Relaxed structures: Pt4Pd4Zn

Films of Pt4Pd4Zn with (110) faces were cut to different thicknesses. Each has the bulk's composition, and bare surfaces. Indices refer to the conventional cell of the ordered crystal (I4/mmm). The in-plane lattice was held at the bulk's, and all atoms relaxed.

The (110) surface of Pt4Pd4Zn (I4/mmm), 5.8 Å film, relaxed in r2SCAN (VASP):
9
Lattice="6.1682 -0.0028 0 -1.254 3.7307 0 0 0 16.8282" pbc="T T F"
Pd 3.761 1.264 6.503
Pd 1.153 2.464 6.503
Pt 0 0 6.605
Pt 1.857 0.624 8.414
Zn -0.627 1.865 8.414
Pt 3.058 3.104 8.414
Pt 0 0 10.224
Pd 3.761 1.264 10.325
Pd 1.153 2.464 10.325

The (110) surface of Pt4Pd4Zn (I4/mmm), 5.8 Å film, relaxed in PBEsol (VASP):
9
Lattice="6.1212 0 0 -1.2427 3.6972 0 0 0 16.8282" pbc="T T F"
Pd 3.727 1.253 6.522
Pd 1.151 2.445 6.522
Pt 0 0 6.608
Pt 1.844 0.62 8.414
Zn -0.621 1.849 8.414
Pt 3.035 3.078 8.414
Pt 0 0 10.22
Pd 3.727 1.253 10.306
Pd 1.151 2.445 10.306

The (110) surface of Pt4Pd4Zn (I4/mmm), 17.4 Å film, relaxed in r2SCAN (VASP):
27
Lattice="6.1682 -0.0028 0 -1.254 3.7307 0 0 0 28.4325" pbc="T T F"
Pt 0 0 6.534
Pd 3.769 1.267 6.457
Pd 1.146 2.461 6.457
Pt 1.837 0.618 8.352
Zn -0.627 1.865 8.374
Pt 3.077 3.11 8.352
Pt 0 0 10.269
Pd 3.715 1.249 10.288
Pd 1.199 2.479 10.288
Pd 1.821 0.612 12.284
Pt -0.627 1.865 12.294
Pd 3.093 3.116 12.284
Zn 0 0 14.216
Pt 3.721 1.251 14.216
Pt 1.193 2.477 14.216
Pd 1.821 0.612 16.148
Pt -0.627 1.865 16.139
Pd 3.093 3.116 16.148
Pd 3.715 1.249 18.144
Pd 1.199 2.479 18.144
Pt 0 0 18.163
Pt 1.837 0.618 20.08
Zn -0.627 1.865 20.059
Pt 3.077 3.11 20.08
Pt 0 0 21.898
Pd 3.769 1.267 21.976
Pd 1.146 2.461 21.976

The (110) surface of Pt4Pd4Zn (I4/mmm), 17.4 Å film, relaxed in PBEsol (VASP):
27
Lattice="6.1212 0 0 -1.2427 3.6972 0 0 0 28.4325" pbc="T T F"
Pd 3.736 1.256 6.529
Pd 1.143 2.442 6.529
Pt 0 0 6.595
Pt 1.828 0.614 8.407
Zn -0.621 1.849 8.437
Pt 3.051 3.083 8.407
Pt 0 0 10.317
Pd 3.684 1.238 10.33
Pd 1.194 2.459 10.33
Pd 1.809 0.608 12.303
Pt -0.621 1.849 12.307
Pd 3.069 3.089 12.303
Zn 0 0 14.216
Pt 3.686 1.239 14.216
Pt 1.192 2.458 14.216
Pd 1.809 0.608 16.13
Pt -0.621 1.849 16.126
Pd 3.069 3.089 16.13
Pt 0 0 18.116
Pd 3.684 1.238 18.102
Pd 1.194 2.459 18.102
Pt 1.828 0.614 20.025
Zn -0.621 1.849 19.995
Pt 3.051 3.083 20.025
Pt 0 0 21.837
Pd 3.736 1.256 21.903
Pd 1.143 2.442 21.903
